Relaxed structures: Ta5NbW6

Films of Ta5NbW6 with (001) faces were cut to different thicknesses. Each has the bulk's composition, and bare surfaces. Indices refer to the conventional cell of the ordered crystal (Immm). On the cubic axes of the simpler crystal in which Nb and Ta aren't told apart, (001) is of the type {110}. The in-plane lattice was held at the bulk's, and all atoms relaxed.

Ta5NbW6 (Immm), relaxed in PBEsol:
{"group": "Immm", "cell": {"a": 4.543, "b": 6.42, "c": 13.581}, "sites": [["Nb", "2d", 0, 0.5, 0], ["Ta", "2a", 0, 0, 0], ["Ta", "4i", 0, 0, 0.3327], ["Ta", "4j", 0, 0.5, 0.3335], ["W", "4h", 0, 0.2494, 0.5], ["W", "8l", 0, 0.2503, 0.1665]]}

The (001) surface of Ta5NbW6 (Immm), 6.8 Å film, relaxed in r2SCAN:
12
Lattice="6.4558 0 0 0 4.5665 0 0 0 17.5441" pbc="T T F"
Ta 0 0 6.51
Ta 3.228 0 6.525
W 1.613 2.283 6.544
W 4.842 2.283 6.544
W 1.61 0 8.772
W 4.846 0 8.772
Nb 0 2.283 8.772
Ta 3.228 2.283 8.772
Ta 0 0 11.034
Ta 3.228 0 11.02
W 1.613 2.283 11
W 4.842 2.283 11

The (001) surface of Ta5NbW6 (Immm), 6.8 Å film, relaxed in PBEsol:
12
Lattice="6.4203 0 0 0 4.5426 0 0 0 17.5441" pbc="T T F"
Ta 0 0 6.521
Ta 3.21 0 6.534
W 1.604 2.271 6.563
W 4.817 2.271 6.563
W 1.601 0 8.772
W 4.82 0 8.772
Nb 0 2.271 8.772
Ta 3.21 2.271 8.772
Ta 0 0 11.023
Ta 3.21 0 11.01
W 1.604 2.271 10.981
W 4.817 2.271 10.981

The (001) surface of Ta5NbW6 (Immm), 13.6 Å film, relaxed in r2SCAN:
24
Lattice="6.4558 0 0 0 4.5665 0 0 0 24.3347" pbc="T T F"
Ta 0 0 6.501
Ta 3.228 0 6.516
W 1.614 2.283 6.532
W 4.842 2.283 6.532
W 1.61 0 8.732
W 4.846 0 8.732
Nb 0 2.283 8.745
Ta 3.228 2.283 8.746
Ta 0 0 11.039
Ta 3.228 0 11.027
W 1.612 2.283 11.026
W 4.844 2.283 11.026
W 1.616 0 13.308
W 4.84 0 13.308
Ta 0 2.283 13.308
Ta 3.228 2.283 13.296
Ta 0 0 15.589
Nb 3.228 0 15.59
W 1.618 2.283 15.603
W 4.838 2.283 15.603
W 1.614 0 17.803
W 4.841 0 17.803
Ta 0 2.283 17.819
Ta 3.228 2.283 17.834

The (001) surface of Ta5NbW6 (Immm), 13.6 Å film, relaxed in PBEsol:
24
Lattice="6.4203 0 0 0 4.5426 0 0 0 24.3347" pbc="T T F"
Ta 0 0 6.534
Ta 3.21 0 6.546
W 1.604 2.271 6.571
W 4.816 2.271 6.571
W 1.601 0 8.752
W 4.819 0 8.752
Nb 0 2.271 8.765
Ta 3.21 2.271 8.767
Ta 0 0 11.044
Ta 3.21 0 11.034
W 1.603 2.271 11.033
W 4.817 2.271 11.033
W 1.607 0 13.302
W 4.813 0 13.302
Ta 0 2.271 13.301
Ta 3.21 2.271 13.29
Ta 0 0 15.568
Nb 3.21 0 15.57
W 1.609 2.271 15.583
W 4.811 2.271 15.583
W 1.606 0 17.764
W 4.814 0 17.764
Ta 0 2.271 17.789
Ta 3.21 2.271 17.8

The (001) surface of Ta5NbW6 (Immm), 20.4 Å film, relaxed in r2SCAN:
36
Lattice="6.4558 0 0 0 4.5665 0 0 0 31.1254" pbc="T T F"
Ta 0 0 6.48
Ta 3.228 0 6.496
W 1.614 2.283 6.504
W 4.842 2.283 6.504
W 1.61 0 8.712
W 4.846 0 8.712
Nb 0 2.283 8.72
Ta 3.228 2.283 8.721
Ta 0 0 11.014
Ta 3.228 0 11.003
W 1.612 2.283 11.002
W 4.843 2.283 11.002
W 1.616 0 13.284
W 4.84 0 13.284
Ta 0 2.283 13.283
Ta 3.228 2.283 13.271
Ta 0 0 15.563
Nb 3.228 0 15.563
W 1.616 2.283 15.563
W 4.839 2.283 15.563
W 1.616 0 17.841
W 4.84 0 17.841
Ta 0 2.283 17.842
Ta 3.228 2.283 17.854
Ta 0 0 20.112
Ta 3.228 0 20.123
W 1.612 2.283 20.124
W 4.843 2.283 20.124
W 1.61 0 22.414
W 4.846 0 22.414
Nb 0 2.283 22.405
Ta 3.228 2.283 22.404
Ta 0 0 24.645
Ta 3.228 0 24.63
W 1.614 2.283 24.622
W 4.842 2.283 24.622

The (001) surface of Ta5NbW6 (Immm), 20.4 Å film, relaxed in PBEsol:
36
Lattice="6.4203 0 0 0 4.5426 0 0 0 31.1254" pbc="T T F"
Ta 0 0 6.536
Ta 3.21 0 6.548
W 1.605 2.271 6.57
W 4.816 2.271 6.57
W 1.601 0 8.753
W 4.819 0 8.753
Nb 0 2.271 8.763
Ta 3.21 2.271 8.764
Ta 0 0 11.041
Ta 3.21 0 11.032
W 1.603 2.271 11.029
W 4.817 2.271 11.029
W 1.607 0 13.298
W 4.813 0 13.298
Ta 0 2.271 13.298
Ta 3.21 2.271 13.288
Ta 0 0 15.563
Nb 3.21 0 15.563
W 1.608 2.271 15.563
W 4.812 2.271 15.563
W 1.607 0 17.827
W 4.813 0 17.827
Ta 0 2.271 17.828
Ta 3.21 2.271 17.838
Ta 0 0 20.084
Ta 3.21 0 20.094
W 1.603 2.271 20.096
W 4.817 2.271 20.096
W 1.601 0 22.372
W 4.819 0 22.372
Nb 0 2.271 22.362
Ta 3.21 2.271 22.361
Ta 0 0 24.589
Ta 3.21 0 24.577
W 1.605 2.271 24.555
W 4.816 2.271 24.555
